Relaxed structures: TiMn2

Biaxial strain was applied to TiMn2 in the (0001) plane. Positive strain is tensile. The atoms and the rest of the lattice relaxed, so that the only stress is the imposed one.

TiMn2 (P63/mmc), spin-polarized, relaxed in PBE (Quantum ESPRESSO):
{"group": "P6_3/mmc", "cell": {"a": 4.737, "c": 7.833}, "sites": [["Mn", "2a", 0, 0, 0], ["Mn", "6h", 0.1723, 0.3446, 0.75], ["Ti", "4f", "1/3", "2/3", 0.0632]]}

TiMn2 (P63/mmc), spin-polarized, relaxed in r2SCAN (VASP) (doubtful):
{"group": "P6_3/mmc", "cell": {"a": 5.075, "c": 8.304}, "sites": [["Mn", "2a", 0, 0, 0], ["Mn", "6h", 0.1681, 0.3363, 0.75], ["Ti", "4f", "1/3", "2/3", 0.0625]]}

TiMn2 (P63/mmc), -2.4% biaxial strain in the (0001) plane, spin-polarized, relaxed in PBE (Quantum ESPRESSO):
{"group": "P6_3/mmc", "cell": {"a": 4.623, "c": 8.011}, "sites": [["Mn", "2a", 0, 0, 0], ["Mn", "6h", 0.1716, 0.3432, 0.75], ["Ti", "4f", "1/3", "2/3", 0.0643]]}

TiMn2 (P63/mmc), -2.4% biaxial strain in the (0001) plane, spin-polarized, relaxed in r2SCAN (VASP) (doubtful):
{"group": "P6_3/mmc", "cell": {"a": 4.967, "c": 8.362}, "sites": [["Mn", "2a", 0, 0, 0], ["Mn", "6h", 0.168, 0.336, 0.75], ["Ti", "4f", "1/3", "2/3", 0.0634]]}

TiMn2 (P63/mmc), -1.2% biaxial strain in the (0001) plane, spin-polarized, relaxed in PBE (Quantum ESPRESSO):
{"group": "P6_3/mmc", "cell": {"a": 4.68, "c": 7.92}, "sites": [["Mn", "2a", 0, 0, 0], ["Mn", "6h", 0.172, 0.344, 0.75], ["Ti", "4f", "1/3", "2/3", 0.0637]]}

TiMn2 (P63/mmc), -1.2% biaxial strain in the (0001) plane, spin-polarized, relaxed in r2SCAN (VASP) (doubtful):
{"group": "P6_3/mmc", "cell": {"a": 5.028, "c": 8.33}, "sites": [["Mn", "2a", 0, 0, 0], ["Mn", "6h", 0.168, 0.3361, 0.75], ["Ti", "4f", "1/3", "2/3", 0.0629]]}

TiMn2 (P63/mmc), +1.2% biaxial strain in the (0001) plane, spin-polarized, relaxed in PBE (Quantum ESPRESSO):
{"group": "P6_3/mmc", "cell": {"a": 4.793, "c": 7.745}, "sites": [["Mn", "2a", 0, 0, 0], ["Mn", "6h", 0.1724, 0.3447, 0.75], ["Ti", "4f", "1/3", "2/3", 0.0627]]}

TiMn2 (P63/mmc), +1.2% biaxial strain in the (0001) plane, spin-polarized, relaxed in r2SCAN (VASP) (doubtful):
{"group": "P6_3/mmc", "cell": {"a": 5.15, "c": 8.254}, "sites": [["Mn", "2a", 0, 0, 0], ["Mn", "6h", 0.1685, 0.3371, 0.75], ["Ti", "4f", "1/3", "2/3", 0.0617]]}

TiMn2 (P63/mmc), +2.4% biaxial strain in the (0001) plane, spin-polarized, relaxed in PBE (Quantum ESPRESSO):
{"group": "P6_3/mmc", "cell": {"a": 4.85, "c": 7.656}, "sites": [["Mn", "2a", 0, 0, 0], ["Mn", "6h", 0.1721, 0.3442, 0.75], ["Ti", "4f", "1/3", "2/3", 0.0617]]}

TiMn2 (P63/mmc), +2.4% biaxial strain in the (0001) plane, spin-polarized, relaxed in r2SCAN (VASP) (doubtful):
{"group": "P6_3/mmc", "cell": {"a": 5.211, "c": 8.198}, "sites": [["Mn", "2a", 0, 0, 0], ["Mn", "6h", 0.1696, 0.3392, 0.75], ["Ti", "4f", "1/3", "2/3", 0.0611]]}

TiMn2 (P63/mmc), +2.4% biaxial strain in the (0001) plane, other dimensions held, spin-polarized, relaxed in PBE (Quantum ESPRESSO):
{"group": "P6_3/mmc", "cell": {"a": 4.85, "c": 7.833}, "sites": [["Mn", "2a", 0, 0, 0], ["Mn", "6h", 0.1722, 0.3444, 0.75], ["Ti", "4f", "1/3", "2/3", 0.0627]]}

TiMn2 (P63/mmc), +2.4% biaxial strain in the (0001) plane, other dimensions held, spin-polarized, relaxed in r2SCAN (VASP) (doubtful):
{"group": "P6_3/mmc", "cell": {"a": 5.211, "c": 7.723}, "sites": [["Mn", "2a", 0, 0, 0], ["Mn", "6h", 0.1727, 0.3454, 0.75], ["Ti", "4f", "1/3", "2/3", 0.0619]]}
